Relaxed structures: Au6InSn2

In Au6InSn2, every Au atom was replaced by Ni, Cu, Pd or Ag. Each began in the structure of Au6InSn2, and the atoms and the lattice relaxed within its symmetry.

Au6InSn2 (C2/m), unstable to distortion according to a learned potential, relaxed in rMS-RPBEl (VASP):
{"group": "C2/m", "cell": {"a": 8.573, "b": 4.947, "c": 8.748, "beta": 104.55}, "sites": [["Au", "4i", 0.0531, 0, 0.6818], ["Au", "4i", 0.1104, 0.5, 0.3029], ["Au", "4i", 0.1643, 0.5, 0.9813], ["In", "2a", 0, 0, 0], ["Sn", "4i", 0.2099, 0.5, 0.6389]]}

Ag6InSn2 (C2/m), unstable to distortion according to a learned potential, relaxed in rMS-RPBEl (VASP):
{"group": "C2/m", "cell": {"a": 8.963, "b": 4.708, "c": 9.376, "beta": 110.38}, "sites": [["Ag", "4i", 0.0798, 0, 0.7384], ["Ag", "4i", 0.1202, 0.5, 0.2986], ["Ag", "4i", 0.157, 0.5, 0.9648], ["In", "2a", 0, 0, 0], ["Sn", "4i", 0.1828, 0.5, 0.6251]]}

Cu6InSn2 (C2/m), held on the lattice of Au6InSn2, relaxed in PBEsol (VASP):
{"group": "C2/m", "cell": {"a": 8.583, "b": 4.938, "c": 8.644, "beta": 105.14}, "sites": [["Cu", "4i", 0.0891, 0.5, 0.2794], ["Cu", "4i", 0.1396, 0, 0.7691], ["Cu", "4i", 0.1518, 0.5, 0.964], ["In", "2a", 0, 0, 0], ["Sn", "4i", 0.205, 0.5, 0.6386]]}
